Co2Ni3Cu2Al7 (Amm2)

The starting structure is that of NiAl (Pm-3m), with 2/7 of the Ni replaced by Cu and 2/7 of the Ni replaced by Co in one ordered arrangement.

Structure relaxed by r2SCAN in the program VASP. Relaxed separately: the machine-learned potential MACE-MPA-0.

Computing times, on virtual CPUs of a shared AMD EPYC server
Method | k-points | One run
r2SCAN (VASP) | 11×7×7 | 4.6 min on 16 CPUs
MS1 (VASP) | 11×7×7 | 6.9 min on 12 CPUs
MACE-MPA-0 | n/a | under 1 s on 1 CPU
One run is the wall time to compute the 14-atom cell from scratch, at fixed geometry with those k-points, plus any analysis of its bands, orbitals and charges, which differs between methods.

The properties listed below are for a state with no moment on Co or Ni. The density of states is a broadened average over interpolated bands, and can be 20% or more from the value at the Fermi level itself.

Property | r2SCAN | MACE-MPA-0
Formation energy (eV/atom) | −0.528 | −0.520
Volume per atom (Å³) | 11.88 | 12.13
Bulk modulus (GPa) | n/a | 165
Density of states within 0.4 eV of E_F (states/eV per atom) | 0.37 | n/a

It has no band gap in r2SCAN, and the states at the Fermi level are mainly Co d and Ni d. The force field EAM has no result, as it relaxes the parent to another structure.

At 0 K, MACE-MPA-0 finds no imaginary vibration in a supercell of 56 atoms.

The crystal is orthorhombic (Amm2). Its primitive cell in POSCAR format:
Co2Ni3Cu2Al7
1.0
0 -2.8492 0
0 0 4.0761
-14.325 0 -2.0381
Al Co Ni Cu
7 2 3 2
Direct
0.5 0.4974 0.9948
0.5 0.0709 0.1417
0.5 0.6456 0.2912
0.5 0.2127 0.4253
0.5 0.7856 0.5713
0.5 0.3595 0.719
0.5 0.9283 0.8565
0 0.7147 0.4295
0 0.4288 0.8577
0 0.9992 0.9983
0 0.1424 0.2848
0 0.8579 0.7158
0 0.5716 0.1433
0 0.2854 0.5708